Relaxed structures: CaPb3Ga4O10

In CaPb3Ga4O10, every Ca atom was replaced by Mg, Sr, Cd or Ba. Each began in the structure of CaPb3Ga4O10, and the atoms and the lattice relaxed within its symmetry.

MgPb3Ga4O10 (P1), relaxed in r2SCAN:
18
Lattice="-0.0352 0.0345 5.4026 -0.0414 6.0398 0.0362 -8.1378 3.0899 2.7646" pbc="T T T"
O -0.289 0.926 1.105
O -0.522 3.889 1.24
O -3.001 2.306 1.956
O -5.409 6.625 2.03
Pb -6.395 2.633 2.524
Ga -0.653 0.455 2.85
O -2.416 5.644 2.778
Mg -1.595 3.569 2.933
Ga -3.797 6.89 2.889
O -0.325 2.031 3.798
O -0.127 5.09 3.926
O -4.279 7.125 4.662
O -2.429 3.202 4.775
Pb -6.131 5.75 5.476
Ga -0.81 2.483 5.561
Pb -2.012 5.404 5.587
Ga -3.918 2.568 5.697
O -5.388 3.598 6.006

CdPb3Ga4O10 (P1), relaxed in r2SCAN:
18
Lattice="-0.0415 0.0913 5.4981 0.0869 6.0931 0.0968 -8.0944 2.9832 2.8504" pbc="T T T"
O -0.128 0.875 1.207
O -0.372 3.768 1.273
O -3.686 2.313 2.02
O -5.24 5.698 2.445
Cd -1.759 3.539 2.946
O -2.253 5.882 2.892
Ga -0.523 0.364 2.95
Ga -3.868 6.761 3.046
Pb -5.838 3.541 3.055
O -0.161 1.894 3.967
O 0.012 5 4.033
O -4.29 7.234 4.79
O -2.331 3.108 5.04
O -5.242 3.92 5.22
Pb -1.631 5.431 5.644
Ga -0.67 2.438 5.664
Ga -4.006 2.655 5.678
Pb -6.218 6.094 5.817

BaPb3Ga4O10 (P1), relaxed in r2SCAN:
18
Lattice="0.0759 -0.074 5.7762 0.211 6.243 -0.0725 -7.5394 2.8084 2.749" pbc="T T T"
O -3.428 1.676 1.565
O 0.044 1.158 1.727
Pb -6.068 3.346 2.548
Ga -6.764 6.489 2.513
O -5.021 5.789 2.648
Ga 0.215 5.772 2.602
O -1.808 5.629 2.66
Ga -3.384 6.596 2.77
Ba -1.688 3.009 3.002
O -7.217 7.063 4.205
O -3.158 7.4 4.407
O -3 3.945 5.328
Pb -5.692 5.147 5.427
Pb -1.792 5.808 5.718
Ga -3.853 2.383 5.756
O -5.627 2.849 5.88
O -7.279 7.826 7.184
O -7.259 4.912 7.367
